Relaxed structures: HfTaC2

The amount of N in HfTaC2 was varied, by putting it in place of one C atom (site 1 of 6) in cells of 24 and 12 atoms. In each cell the atoms and the lattice relaxed.

HfTaC2 (Cm), relaxed in r2SCAN (VASP):
{"group": "Cm", "cell": {"a": 16.691, "b": 3.212, "c": 5.565, "beta": 109.41}, "sites": [["C", "2a", 0.0849, 0.5, 0.2463], ["C", "2a", 0.086, 0, 0.7574], ["C", "2a", 0.2512, 0, 0.2474], ["C", "2a", 0.2521, 0.5, 0.7563], ["C", "2a", 0.413, 0, 0.7453], ["C", "2a", 0.4131, 0.5, 0.2474], ["Hf", "2a", 0.1684, 0, 0.5014], ["Hf", "2a", 0.4988, 0.5, 0.9985], ["Hf", "2a", 0.4998, 0, 0.4999], ["Ta", "2a", 0.1683, 0.5, 0.0025], ["Ta", "2a", 0.3319, 0.5, 0.4975], ["Ta", "2a", 0.3326, 0, 0.0001]]}

HfTaC2 (Cm), relaxed in PBEsol (VASP):
{"group": "Cm", "cell": {"a": 16.601, "b": 3.193, "c": 5.533, "beta": 109.42}, "sites": [["C", "2a", 0.0849, 0.5, 0.2463], ["C", "2a", 0.0861, 0, 0.7575], ["C", "2a", 0.2512, 0, 0.2474], ["C", "2a", 0.2521, 0.5, 0.7563], ["C", "2a", 0.4129, 0, 0.7453], ["C", "2a", 0.413, 0.5, 0.2472], ["Hf", "2a", 0.1684, 0, 0.5014], ["Hf", "2a", 0.4988, 0.5, 0.9985], ["Hf", "2a", 0.4998, 0, 0.5], ["Ta", "2a", 0.1682, 0.5, 0.0023], ["Ta", "2a", 0.332, 0.5, 0.4977], ["Ta", "2a", 0.3327, 0, 0.0002]]}

N substituting for C (site 1 of 6) in HfTaC2 (Cm), 8.33% N, relaxed in r2SCAN (VASP):
24
Lattice="0.0001 -6.4122 0.001 1.8505 3.2069 -5.248 6.4807 -1.6039 5.2491" pbc="T T T"
Ta 4.013 -1.591 -3.489
Ta 4.006 1.589 -3.49
C 2.526 -3.206 -3.042
C 2.524 0.001 -3.042
Hf 0.931 -1.603 -2.627
Hf 0.928 1.604 -2.624
Ta 6.167 -3.204 -1.689
Ta 6.14 -0.001 -1.747
C 4.62 -1.603 -1.337
C 4.62 1.603 -1.338
Ta 3.114 -3.205 -0.879
Ta 3.101 0 -0.933
C 1.607 -4.815 -0.421
C 1.604 -1.598 -0.421
Hf 0.026 -3.203 0.009
Hf 0.029 -0.003 0.005
C 6.759 -3.206 0.4
C 6.764 0 0.409
Hf 5.214 -4.814 0.873
Hf 5.209 -1.597 0.871
N 3.678 -6.411 1.318
C 3.665 -3.207 1.325
C 5.809 -4.817 3.073
C 5.808 -1.596 3.074

N substituting for C (site 1 of 6) in HfTaC2 (Cm), 8.33% N, relaxed in PBEsol (VASP):
24
Lattice="0.0007 -6.3761 0.0006 1.8404 3.1883 -5.2171 6.4442 -1.5952 5.2175" pbc="T T T"
Ta 3.993 -1.585 -3.469
Ta 3.988 1.584 -3.47
C 2.513 -3.188 -3.024
C 2.511 0 -3.023
Hf 0.926 -1.594 -2.612
Hf 0.924 1.594 -2.608
Ta 6.128 -3.187 -1.693
Ta 6.108 -0.001 -1.739
C 4.595 -1.595 -1.33
C 4.594 1.594 -1.33
Ta 3.095 -3.188 -0.872
Ta 3.086 -0.001 -0.915
C 1.599 -4.787 -0.418
C 1.596 -1.59 -0.418
Hf 0.025 -3.186 0.009
Hf 0.027 -0.002 0.005
C 6.723 -3.189 0.397
C 6.728 -0.001 0.404
Hf 5.185 -4.788 0.865
Hf 5.181 -1.589 0.864
N 3.654 -6.376 1.31
C 3.644 -3.189 1.316
C 5.777 -4.789 3.054
C 5.776 -1.589 3.055

N substituting for C (site 1 of 6) in HfTaC2 (Cm), 16.7% N, relaxed in r2SCAN (VASP):
12
Lattice="0 3.2001 0 -1.8473 0 5.2512 6.4643 -1.6 5.2508" pbc="T T T"
Ta 2.142 1.6 1.763
C 0.678 0 2.202
Hf -0.921 1.6 2.619
Ta 4.298 0 3.565
C 2.766 1.6 3.911
Ta 1.254 0 4.306
C -0.237 1.6 4.832
Hf -1.81 0 5.262
C 4.884 0 5.657
Hf 3.347 1.6 6.124
N 1.82 0 6.57
C 3.941 1.6 8.324

N substituting for C (site 1 of 6) in HfTaC2 (Cm), 16.7% N, relaxed in PBEsol (VASP):
12
Lattice="0 3.1829 0 -1.8382 0 5.218 6.4293 -1.5915 5.2165" pbc="T T T"
Ta 2.137 1.591 1.751
C 0.675 0 2.19
Hf -0.916 1.591 2.603
Ta 4.272 0 3.526
C 2.749 1.591 3.886
Ta 1.246 0 4.295
C -0.237 1.591 4.802
Hf -1.806 0 5.228
C 4.861 0 5.619
Hf 3.329 1.591 6.083
N 1.806 0 6.528
C 3.92 1.591 8.27
